MnCo2Cu4Pt (Fmm2)

This crystal was modelled from MnCo2Ni5 (Fmm2) by replacing 20% of the Ni by Pt in an ordered pattern, then replacing Ni by Cu.

Method
The geometry is from r2SCAN (VASP, 500 eV cutoff) under symmetry constraints. Values from PBEsol (VASP) and the machine-learned potential MACE-MPA-0 follow a separate relaxation.

Computing times, on virtual CPUs of a shared Intel Xeon server
Method | k-points | One run
r2SCAN (VASP) | 10×10×10 | not given
PBEsol (VASP) | 10×10×10 | not given
MACE-MPA-0 | n/a | under 1 s on 1 CPU
PBEsol+DMFT (w2dynamics) | 8×8×8 | 7.4 min on 16 CPUs
One run is the wall time to compute the 8-atom cell from scratch, at fixed geometry with those k-points, plus any analysis of its bands, orbitals and charges, which differs between methods. DMFT's k-points and times are for primitive cells, which can have fewer atoms, and one run covers its bands and all the iterations of its loop.

r2SCAN tends to overstate a metal's moments. The formation energy's elemental references include antiferromagnetic fcc Mn. The density of states is a broadened average over interpolated bands, and can be 20% or more from the value at the Fermi level itself. The spins were started parallel, and another order may lie lower.

Structure
The crystal is orthorhombic (Fmm2). Its primitive cell in extended XYZ format, in Å:
8
Lattice="0 4.2574 4.5244 2.561 0 4.5244 2.561 4.2574 0" pbc="T T T"
Mn 2.561 4.257 0.068
Co 2.561 6.36 6.01
Co 2.561 2.155 6.01
Pt 2.561 4.257 4.569
Cu 1.28 2.129 3.711
Cu 3.841 6.386 8.236
Cu 1.289 4.257 2.302
Cu 3.833 4.257 2.302

Properties
Property | Method and value
Formation energy (eV/atom) | r2SCAN gives −0.014, PBEsol gives 0.082, MACE-MPA-0 gives 0.046
Spin moment per atom (μB) | r2SCAN gives 1.00, PBEsol gives 0.92
Volume per atom (Å³) | r2SCAN gives 12.33, PBEsol gives 11.93, MACE-MPA-0 gives 12.58
Bulk modulus (GPa) | MACE-MPA-0 gives 148
Density of states at E_F (states/eV per atom) | r2SCAN gives 0.50, PBEsol gives 0.77

It has no band gap in r2SCAN, and the states at the Fermi level are mainly Co d and Cu d. Dynamical mean-field theory (PBEsol+DMFT in w2dynamics; U = 7.3 eV and J = 0.88 eV on Co d; U = 6 eV and J = 0.76 eV on Mn d) describes the paramagnet at 600 K. Such results depend on U and J. The paramagnet is a metal whose carriers scatter off the localised d electrons of Mn, so no mass enhancement is given. It has unscreened d moments of up to 3.7 μB.

Stability
At 0 K, MACE-MPA-0 finds no imaginary vibration in a supercell of 64 atoms.